Relaxed structures: H4NI

In H4NI, a fraction x of the I atoms was replaced by Br. Every composition used one cell of 12 atoms with 2 of these sites, and the atoms and the lattice relaxed.

H4NI (P4/nmm), relaxed in r2SCAN+rVV10 (VASP):
{"group": "P4/nmm", "origin": 2, "cell": {"a": 6.062, "c": 4.314}, "sites": [["H", "8i", 0.1105, 0.75, 0.1382], ["I", "2c", 0.25, 0.25, 0.5261], ["N", "2a", 0.25, 0.75, 0]]}

H8N2IBr (P4mm), relaxed in HSE06+D3 (VASP):
{"group": "P4mm", "cell": {"a": 5.931, "c": 4.334}, "sites": [["Br", "1b", 0.5, 0.5, 0.3999], ["H", "4e", 0, 0.3582, 0.8693], ["H", "4f", 0.1431, 0.5, 0.1427], ["I", "1a", 0, 0, 0.538], ["N", "2c", 0, 0.5, 0.007]]}

H8N2IBr (P4mm), relaxed in rVV10 (our DFT code):
{"group": "P4mm", "cell": {"a": 5.916, "c": 4.29}, "sites": [["Br", "1b", 0.5, 0.5, 0.4207], ["H", "4e", 0, 0.3563, 0.8657], ["H", "4f", 0.1449, 0.5, 0.1457], ["I", "1a", 0, 0, 0.5203], ["N", "2c", 0, 0.5, 0.0066]]}

H8N2IBr (P4mm), relaxed in r2SCAN+D3(BJ) (our DFT code):
{"group": "P4mm", "cell": {"a": 5.893, "c": 4.256}, "sites": [["Br", "1b", 0.5, 0.5, 0.4251], ["H", "4e", 0, 0.3573, 0.8661], ["H", "4f", 0.1438, 0.5, 0.1454], ["I", "1a", 0, 0, 0.5159], ["N", "2c", 0, 0.5, 0.0064]]}

H8N2IBr (P4mm), relaxed in LDA (VASP):
{"group": "P4mm", "cell": {"a": 5.722, "c": 4.151}, "sites": [["Br", "1b", 0.5, 0.5, 0.4271], ["H", "4e", 0, 0.3503, 0.86], ["H", "4f", 0.1511, 0.5, 0.1517], ["I", "1a", 0, 0, 0.5127], ["N", "2c", 0, 0.5, 0.0068]]}

H8N2IBr (P4mm), relaxed in SCAN+rVV10 (VASP):
{"group": "P4mm", "cell": {"a": 5.855, "c": 4.214}, "sites": [["Br", "1b", 0.5, 0.5, 0.4357], ["H", "4e", 0, 0.356, 0.8639], ["H", "4f", 0.1449, 0.5, 0.1468], ["I", "1a", 0, 0, 0.5097], ["N", "2c", 0, 0.5, 0.0059]]}

H8N2IBr (P4mm), relaxed in r2SCAN+rVV10 (VASP):
{"group": "P4mm", "cell": {"a": 5.871, "c": 4.229}, "sites": [["Br", "1b", 0.5, 0.5, 0.4332], ["H", "4e", 0, 0.3564, 0.8645], ["H", "4f", 0.1446, 0.5, 0.1464], ["I", "1a", 0, 0, 0.5108], ["N", "2c", 0, 0.5, 0.0061]]}

H4NBr (P4/nmm), relaxed in rVV10 (our DFT code):
{"group": "P4/nmm", "origin": 2, "cell": {"a": 5.714, "c": 4.073}, "sites": [["Br", "2c", 0.25, 0.25, 0.5346], ["H", "8i", 0.1007, 0.75, 0.1474], ["N", "2a", 0.25, 0.75, 0]]}

H4NBr (P4/nmm), relaxed in r2SCAN+D3(BJ) (our DFT code):
{"group": "P4/nmm", "origin": 2, "cell": {"a": 5.675, "c": 4.036}, "sites": [["Br", "2c", 0.25, 0.25, 0.5276], ["H", "8i", 0.1013, 0.75, 0.1474], ["N", "2a", 0.25, 0.75, 0]]}

H4NBr (P4/nmm), relaxed in SCAN+rVV10 (VASP):
{"group": "P4/nmm", "origin": 2, "cell": {"a": 5.633, "c": 3.998}, "sites": [["Br", "2c", 0.25, 0.25, 0.5209], ["H", "8i", 0.0999, 0.75, 0.1491], ["N", "2a", 0.25, 0.75, 0]]}
